CsKP3 (Fmmm)

CsKP3 was built from CsKSb3 (Fmmm) by replacing Sb by P.

VASP relaxed the cell in r2SCAN, with PBE PAW potentials (P, K_sv, Cs_sv), a 450 eV cutoff, Gaussian smearing of 0.1 eV. That geometry also served for the hybrid HSE06 (VASP). A copy was also relaxed with PBEsol (VASP) and the machine-learned potential PET-MAD-S 1.6.

Computing times, on virtual CPUs of a shared Intel Xeon server
Method | k-points | One run
r2SCAN (VASP) | 5×5×5 | not given
r2SCAN (GPAW) | 5×5×5 | 23 min on 8 CPUs
PBEsol (VASP) | 5×5×5 | not given
TPSS (VASP) | 5×5×5 | not given
MS-PBEl (VASP) | 5×5×5 | not given
HSE06 (VASP) | 3×3×3 | not given
PET-MAD-S 1.6 | n/a | under 1 s on 1 CPU
One run is the wall time to compute the 10-atom cell from scratch, at fixed geometry with those k-points, plus any analysis of its bands, orbitals and charges, which differs between methods.

The formation energy's elemental references include orthorhombic P.

The crystal is orthorhombic, Fmmm (No. 69), with a = 8.594 Å, b = 9.634 Å, c = 15.796 Å. Its sites are K 8h (0, 0.269, 0); P 8i (0, 0, 0.1352), 16n (0.217, 0, 0.0680); Cs 8f (1/4, 1/4, 1/4). Cs has 8 P at 3.70 to 3.76 Å.

Property | r2SCAN | HSE06 | PBEsol | PET-MAD-S 1.6
Band gap (eV) | 0.97 | 1.34 | 0.61 | n/a
Formation energy (eV/atom) | −0.584 | n/a | −0.455 | −0.600
Volume per atom (Å³) | 32.69 | n/a | 31.46 | 32.64
Harmonic-mean hole mass (m_e) | 0.70 | n/a | n/a | n/a
Highest TO phonon at Γ (cm⁻¹) | n/a | n/a | 510 | 522

In r2SCAN the gap is nearly direct; the valence edge is mainly P p; the conduction edge is mainly P p and P s.

At 0 K, PBEsol finds it unstable, with imaginary vibration at the zone centre (down to 48i cm⁻¹).